Trigonal BaMgPd2Cd2 from first principles

This crystal was derived from BaMgPt2Zn2 (P-3m1) by replacing Pt by Pd, then replacing Zn by Cd.

Structure relaxed by r2SCAN in our DFT code. Relaxed separately: the hybrid HSE06 (our DFT code) and PBEsol (our DFT code).

Computing times, on virtual CPUs of a shared AMD EPYC server
Method | k-points | One run
r2SCAN (our DFT code) | 9×9×5 | 44 s on 1 CPU
PBEsol (our DFT code) | 9×9×5 | 29 s on 1 CPU
rSCAN (GPAW) | 9×9×5 | not given
r2SCAN-L (VASP) | 9×9×5 | not given
HSE06 (our DFT code) | 7×7×4 | 41 s on 4 CPUs
One run is the wall time to compute the 6-atom cell from scratch, at fixed geometry with those k-points, plus any analysis of its bands, orbitals and charges, which differs between methods.

A machine-learned potential finds that this structure, once disturbed, distorts and gains at least 9 meV per atom. HSE06 tends to make a metal's bands too wide and its moments too large, so a GGA is often nearer to measurement. The density of states is a broadened average over interpolated bands, and can be 20% or more from the value at the Fermi level itself.

The crystal is trigonal (P-3m1). Its primitive cell in JSON:
{"lattice_angstrom": [[0.0, -4.053, 2.34], [0.0, 4.053, 2.34], [-7.655, 0.0, 0.0]], "species": ["Mg", "Cd", "Cd", "Ba", "Pd", "Pd"], "fractional": [[0.0, 0.0, 0.5], [0.3333, 0.6667, 0.6799], [0.6667, 0.3333, 0.3201], [0.0, 0.0, 0.0], [0.3333, 0.6667, 0.317], [0.6667, 0.3333, 0.683]]}

Property | Method and value
Formation energy (eV/atom) | r2SCAN gives −0.472, HSE06 gives −0.534, PBEsol gives −0.424
Volume per atom (Å³) | r2SCAN gives 24.20, HSE06 gives 24.65, PBEsol gives 23.40
Density of states at E_F (states/eV per atom) | r2SCAN gives 0.42, HSE06 gives 0.34, PBEsol gives 0.43
Highest phonon at Γ (cm⁻¹) | r2SCAN gives 193, HSE06 gives 191, PBEsol gives 198

It has no band gap in r2SCAN. It has none in HSE06 either.

At 0 K, r2SCAN finds no imaginary vibration at the zone centre, though HSE06 finds almost no stiffness against one strain.